Relaxed structures: Ni4Si3Ge

A uniaxial stress strained Ni4Si3Ge along [100]. Positive strain is tensile. Indices refer to the conventional cell of the ordered crystal (Pm). The atoms and the rest of the lattice relaxed, so that the only stress is the imposed one.

Ni4Si3Ge (Pm), +2% uniaxial strain along [100], relaxed in PBE (GPAW):
{"group": "Pm", "cell": {"a": 5.359, "b": 3.321, "c": 5.704, "beta": 90.08}, "sites": [["Ge", "1a", 0.8164, 0, 0.4174], ["Ni", "1a", 0.4893, 0, 0.6945], ["Ni", "1a", 0.9962, 0, 0.8146], ["Ni", "1b", 0.0147, 0.5, 0.1812], ["Ni", "1b", 0.4961, 0.5, 0.308], ["Si", "1a", 0.3192, 0, 0.0778], ["Si", "1b", 0.185, 0.5, 0.5841], ["Si", "1b", 0.6831, 0.5, 0.9224]]}

Ni4Si3Ge (Pm), +3% uniaxial strain along [100], relaxed in PBE (GPAW):
{"group": "Pm", "cell": {"a": 5.412, "b": 3.276, "c": 5.725, "beta": 90.12}, "sites": [["Ge", "1a", 0.8153, 0, 0.4194], ["Ni", "1a", 0.4895, 0, 0.6944], ["Ni", "1a", 0.9969, 0, 0.8147], ["Ni", "1b", 0.0154, 0.5, 0.1811], ["Ni", "1b", 0.4947, 0.5, 0.3082], ["Si", "1a", 0.319, 0, 0.0755], ["Si", "1b", 0.185, 0.5, 0.5818], ["Si", "1b", 0.6842, 0.5, 0.9248]]}

Ni4Si3Ge (Pm), +3% uniaxial strain along [100], other dimensions held, relaxed in PBE (GPAW):
{"group": "Pm", "cell": {"a": 5.412, "b": 3.374, "c": 5.694, "beta": 90.05}, "sites": [["Ge", "1a", 0.8157, 0, 0.4157], ["Ni", "1a", 0.4897, 0, 0.6951], ["Ni", "1a", 0.9972, 0, 0.8142], ["Ni", "1b", 0.0144, 0.5, 0.1813], ["Ni", "1b", 0.4952, 0.5, 0.3076], ["Si", "1a", 0.3184, 0, 0.0795], ["Si", "1b", 0.1855, 0.5, 0.5857], ["Si", "1b", 0.6839, 0.5, 0.9209]]}
